Crystal record: Ca2Bi2O7 (P-1)

Ca2Bi2O7 was modelled from Ca2V2O7 (P-1) by replacing V by Bi.

r2SCAN: meta-GGA DFT (our DFT code), gave the structure
HSE06: hybrid DFT (VASP), at the r2SCAN geometry
PBEsol: plane-wave DFT (our DFT code), relaxed for itself

Computing times, on virtual CPUs of a shared AMD EPYC server
Method | k-points | One run
r2SCAN (our DFT code) | 4×3×3 | 2.4 min on 1 CPU
PBEsol (our DFT code) | 4×3×3 | 81 s on 1 CPU
r2SCAN+rVV10 (our DFT code) | 4×3×3 | 86 s on 1 CPU
mTASK (VASP) | 4×3×3 | not given
SOGGA11-X (VASP) | 2×2×2 | not given
HSE06 (VASP) | 2×2×2 | not given
One run is the wall time to compute the 22-atom cell from scratch, at fixed geometry with those k-points, plus any analysis of its bands, orbitals and charges, which differs between methods.

Spin-orbit coupling is left out of the properties listed below, though the crystal holds Bi.

Property | r2SCAN | HSE06 | PBEsol
Band gap (eV) | 1.30 | 2.40 | 0.80
Formation energy (eV/atom) | −1.722 | n/a | −1.626
Volume per atom (Å³) | 16.02 | n/a | 15.90
Mean static permittivity | 13.0 | n/a | n/a
Bulk modulus (GPa) | n/a | n/a | 72

In r2SCAN the gap is nearly direct; the valence edge is mainly O p; the conduction edge is mainly O p and Bi s. SOGGA11-X typically makes a semiconductor's gap 1.6 eV too wide. The hybrid SOGGA11-X in the program VASP disagrees on the band gap, giving 4.41 eV.

At 0 K, r2SCAN finds no imaginary vibration at the zone centre.

The crystal is triclinic, P-1 (No. 2), with a = 7.075 Å, b = 7.460 Å, c = 7.598 Å, α = 80.5°, β = 79.2°, γ = 64.0°. Its sites are O 2i (0.929, 0.362, 0.062), 2i (0.139, 0.957, 0.141), 2i (0.115, 0.606, 0.478), 2i (0.270, 0.156, 0.767), 2i (0.669, 0.104, 0.477), 2i (0.389, 0.247, 0.165), 2i (0.545, 0.560, 0.224); Ca 2i (0.259, 0.252, 0.467), 2i (0.757, 0.152, 0.157); Bi 2i (0.760, 0.670, 0.050), 2i (0.270, 0.763, 0.344).